Relaxed structures: CaGeO3

Biaxial strain was applied to CaGeO3 in the (001) plane. Positive strain is tensile. The atoms and the rest of the lattice relaxed, so that the only stress is the imposed one.

CaGeO3 (P-1), relaxed in r2SCAN (VASP):
{"group": "P-1", "cell": {"a": 7.32, "b": 7.558, "c": 8.151, "alpha": 103.48, "beta": 94.64, "gamma": 90.11}, "sites": [["Ca", "2i", 0.0303, 0.2538, 0.0128], ["Ca", "2i", 0.2591, 0.9268, 0.7083], ["Ca", "2i", 0.2618, 0.426, 0.7082], ["Ge", "2i", 0.222, 0.5559, 0.322], ["Ge", "2i", 0.2252, 0.1061, 0.3183], ["Ge", "2i", 0.4467, 0.7737, 0.0938], ["O", "2i", 0.0259, 0.5732, 0.1918], ["O", "2i", 0.028, 0.0239, 0.1882], ["O", "2i", 0.2254, 0.6375, 0.5377], ["O", "2i", 0.2311, 0.1265, 0.5321], ["O", "2i", 0.2591, 0.3198, 0.2711], ["O", "2i", 0.2893, 0.7255, 0.9186], ["O", "2i", 0.3164, 0.2292, 0.9042], ["O", "2i", 0.4184, 0.6293, 0.2378], ["O", "2i", 0.4208, 0.9968, 0.2253]]}

CaGeO3 (P-1), relaxed in PBEsol (VASP):
{"group": "P-1", "cell": {"a": 7.298, "b": 7.538, "c": 8.129, "alpha": 103.49, "beta": 94.72, "gamma": 90.14}, "sites": [["Ca", "2i", 0.0307, 0.2536, 0.0126], ["Ca", "2i", 0.2579, 0.9275, 0.7077], ["Ca", "2i", 0.2613, 0.4261, 0.7093], ["Ge", "2i", 0.2211, 0.5567, 0.3228], ["Ge", "2i", 0.2244, 0.1064, 0.3187], ["Ge", "2i", 0.4465, 0.7741, 0.0939], ["O", "2i", 0.0244, 0.5744, 0.1911], ["O", "2i", 0.0265, 0.0228, 0.1874], ["O", "2i", 0.2249, 0.6373, 0.5397], ["O", "2i", 0.2296, 0.1281, 0.5336], ["O", "2i", 0.2579, 0.3194, 0.2672], ["O", "2i", 0.2876, 0.7256, 0.9183], ["O", "2i", 0.3152, 0.2286, 0.9029], ["O", "2i", 0.4199, 0.6296, 0.2396], ["O", "2i", 0.4227, 0.9987, 0.2266]]}

CaGeO3 (P-1), +0.8% biaxial strain in the (001) plane, relaxed in r2SCAN (VASP):
{"group": "P-1", "cell": {"a": 7.378, "b": 7.619, "c": 8.106, "alpha": 103.66, "beta": 94.62, "gamma": 90.11}, "sites": [["Ca", "2i", 0.0297, 0.2532, 0.0116], ["Ca", "2i", 0.2595, 0.9268, 0.7084], ["Ca", "2i", 0.2615, 0.4266, 0.7095], ["Ge", "2i", 0.2229, 0.5544, 0.3213], ["Ge", "2i", 0.2249, 0.1066, 0.3182], ["Ge", "2i", 0.4467, 0.7739, 0.0951], ["O", "2i", 0.027, 0.5723, 0.192], ["O", "2i", 0.0282, 0.0248, 0.1886], ["O", "2i", 0.2275, 0.6371, 0.5385], ["O", "2i", 0.2309, 0.1278, 0.5335], ["O", "2i", 0.2571, 0.3191, 0.2707], ["O", "2i", 0.289, 0.7263, 0.9196], ["O", "2i", 0.318, 0.2285, 0.904], ["O", "2i", 0.4184, 0.6276, 0.237], ["O", "2i", 0.4199, 0.9962, 0.2269]]}

CaGeO3 (P-1), +0.8% biaxial strain in the (001) plane, relaxed in PBEsol (VASP):
{"group": "P-1", "cell": {"a": 7.356, "b": 7.598, "c": 8.086, "alpha": 103.67, "beta": 94.72, "gamma": 90.14}, "sites": [["Ca", "2i", 0.03, 0.253, 0.0114], ["Ca", "2i", 0.2582, 0.9275, 0.7078], ["Ca", "2i", 0.2611, 0.4267, 0.7106], ["Ge", "2i", 0.2218, 0.5554, 0.3222], ["Ge", "2i", 0.2241, 0.107, 0.3186], ["Ge", "2i", 0.4464, 0.7744, 0.0954], ["O", "2i", 0.0253, 0.5737, 0.1914], ["O", "2i", 0.0266, 0.0236, 0.1879], ["O", "2i", 0.2269, 0.637, 0.5405], ["O", "2i", 0.2296, 0.1295, 0.5349], ["O", "2i", 0.2554, 0.3188, 0.2666], ["O", "2i", 0.2872, 0.7264, 0.9194], ["O", "2i", 0.3169, 0.2279, 0.9026], ["O", "2i", 0.4198, 0.6279, 0.2389], ["O", "2i", 0.4219, 0.9983, 0.2283]]}

CaGeO3 (P-1), +1.6% biaxial strain in the (001) plane, relaxed in r2SCAN (VASP):
{"group": "P-1", "cell": {"a": 7.437, "b": 7.679, "c": 8.062, "alpha": 103.84, "beta": 94.61, "gamma": 90.11}, "sites": [["Ca", "2i", 0.0291, 0.2526, 0.0105], ["Ca", "2i", 0.2594, 0.9271, 0.7085], ["Ca", "2i", 0.2618, 0.4275, 0.711], ["Ge", "2i", 0.2231, 0.5538, 0.3209], ["Ge", "2i", 0.2248, 0.1079, 0.3183], ["Ge", "2i", 0.4465, 0.7749, 0.0966], ["O", "2i", 0.0275, 0.5717, 0.1922], ["O", "2i", 0.0287, 0.0258, 0.1891], ["O", "2i", 0.2288, 0.6371, 0.5395], ["O", "2i", 0.2309, 0.1295, 0.535], ["O", "2i", 0.255, 0.3193, 0.2705], ["O", "2i", 0.2887, 0.7274, 0.9207], ["O", "2i", 0.3198, 0.2277, 0.9037], ["O", "2i", 0.4177, 0.6271, 0.2368], ["O", "2i", 0.4193, 0.9966, 0.2284]]}

CaGeO3 (P-1), +1.6% biaxial strain in the (001) plane, relaxed in PBEsol (VASP):
{"group": "P-1", "cell": {"a": 7.415, "b": 7.659, "c": 8.044, "alpha": 103.85, "beta": 94.74, "gamma": 90.14}, "sites": [["Ca", "2i", 0.0293, 0.2524, 0.0103], ["Ca", "2i", 0.2584, 0.9276, 0.708], ["Ca", "2i", 0.261, 0.4273, 0.712], ["Ge", "2i", 0.2222, 0.5542, 0.3217], ["Ge", "2i", 0.2239, 0.1077, 0.3186], ["Ge", "2i", 0.4461, 0.775, 0.097], ["O", "2i", 0.026, 0.5731, 0.1916], ["O", "2i", 0.0268, 0.0243, 0.1884], ["O", "2i", 0.2285, 0.6366, 0.5415], ["O", "2i", 0.2296, 0.1308, 0.5364], ["O", "2i", 0.2529, 0.3183, 0.2661], ["O", "2i", 0.2868, 0.7274, 0.9206], ["O", "2i", 0.3188, 0.2272, 0.9022], ["O", "2i", 0.4194, 0.6266, 0.2385], ["O", "2i", 0.421, 0.9981, 0.23]]}

CaGeO3 (P-1), +2.4% biaxial strain in the (001) plane, relaxed in r2SCAN (VASP):
{"group": "P-1", "cell": {"a": 7.495, "b": 7.74, "c": 8.022, "alpha": 104.02, "beta": 94.68, "gamma": 90.11}, "sites": [["Ca", "2i", 0.0286, 0.2521, 0.0094], ["Ca", "2i", 0.2594, 0.9272, 0.7089], ["Ca", "2i", 0.2618, 0.4282, 0.7126], ["Ge", "2i", 0.2233, 0.553, 0.3209], ["Ge", "2i", 0.2246, 0.109, 0.3186], ["Ge", "2i", 0.4457, 0.7758, 0.099], ["O", "2i", 0.0282, 0.5711, 0.1924], ["O", "2i", 0.0291, 0.0267, 0.1894], ["O", "2i", 0.2297, 0.6368, 0.5409], ["O", "2i", 0.2305, 0.131, 0.5366], ["O", "2i", 0.253, 0.3193, 0.2704], ["O", "2i", 0.2879, 0.7284, 0.9226], ["O", "2i", 0.3222, 0.2271, 0.9033], ["O", "2i", 0.417, 0.6267, 0.2377], ["O", "2i", 0.4184, 0.997, 0.2306]]}

CaGeO3 (P-1), +2.4% biaxial strain in the (001) plane, relaxed in PBEsol (VASP):
{"group": "P-1", "cell": {"a": 7.473, "b": 7.719, "c": 8.002, "alpha": 104.04, "beta": 94.76, "gamma": 90.14}, "sites": [["Ca", "2i", 0.0284, 0.2519, 0.0092], ["Ca", "2i", 0.2587, 0.9277, 0.7083], ["Ca", "2i", 0.261, 0.4278, 0.7132], ["Ge", "2i", 0.2225, 0.5532, 0.3213], ["Ge", "2i", 0.2235, 0.1084, 0.3186], ["Ge", "2i", 0.4457, 0.7754, 0.0987], ["O", "2i", 0.0267, 0.5726, 0.1918], ["O", "2i", 0.0269, 0.025, 0.1888], ["O", "2i", 0.2297, 0.132, 0.5377], ["O", "2i", 0.2299, 0.6363, 0.5425], ["O", "2i", 0.2503, 0.318, 0.2659], ["O", "2i", 0.2863, 0.728, 0.9218], ["O", "2i", 0.3208, 0.2266, 0.9019], ["O", "2i", 0.4187, 0.6257, 0.2385], ["O", "2i", 0.42, 0.9981, 0.2314]]}

CaGeO3 (P-1), +2.4% biaxial strain in the (001) plane, other dimensions held, relaxed in r2SCAN (VASP):
{"group": "P-1", "cell": {"a": 7.495, "b": 7.74, "c": 8.163, "alpha": 103.79, "beta": 94.74, "gamma": 90.11}, "sites": [["Ca", "2i", 0.0296, 0.2515, 0.0082], ["Ca", "2i", 0.2597, 0.9274, 0.7057], ["Ca", "2i", 0.2625, 0.4281, 0.7119], ["Ge", "2i", 0.2225, 0.5526, 0.3202], ["Ge", "2i", 0.2235, 0.1095, 0.3178], ["Ge", "2i", 0.4443, 0.7763, 0.1002], ["O", "2i", 0.0273, 0.5718, 0.1933], ["O", "2i", 0.0278, 0.0269, 0.1904], ["O", "2i", 0.2304, 0.1322, 0.5326], ["O", "2i", 0.2312, 0.6347, 0.5371], ["O", "2i", 0.2515, 0.3186, 0.2665], ["O", "2i", 0.2889, 0.7291, 0.9244], ["O", "2i", 0.3228, 0.2254, 0.8991], ["O", "2i", 0.4154, 0.627, 0.237], ["O", "2i", 0.4168, 0.9965, 0.2312]]}

CaGeO3 (P-1), +2.4% biaxial strain in the (001) plane, other dimensions held, relaxed in PBEsol (VASP):
{"group": "P-1", "cell": {"a": 7.473, "b": 7.719, "c": 8.142, "alpha": 103.8, "beta": 94.83, "gamma": 90.14}, "sites": [["Ca", "2i", 0.0295, 0.2514, 0.008], ["Ca", "2i", 0.259, 0.9283, 0.7052], ["Ca", "2i", 0.2616, 0.4275, 0.7124], ["Ge", "2i", 0.2216, 0.5529, 0.3208], ["Ge", "2i", 0.2222, 0.1088, 0.3179], ["Ge", "2i", 0.444, 0.7759, 0.1], ["O", "2i", 0.0255, 0.0249, 0.1898], ["O", "2i", 0.0257, 0.5735, 0.1928], ["O", "2i", 0.2294, 0.1331, 0.5339], ["O", "2i", 0.2312, 0.6344, 0.5389], ["O", "2i", 0.2484, 0.3174, 0.2626], ["O", "2i", 0.287, 0.7286, 0.9238], ["O", "2i", 0.3217, 0.2249, 0.8977], ["O", "2i", 0.4171, 0.6258, 0.238], ["O", "2i", 0.4182, 0.9975, 0.2323]]}
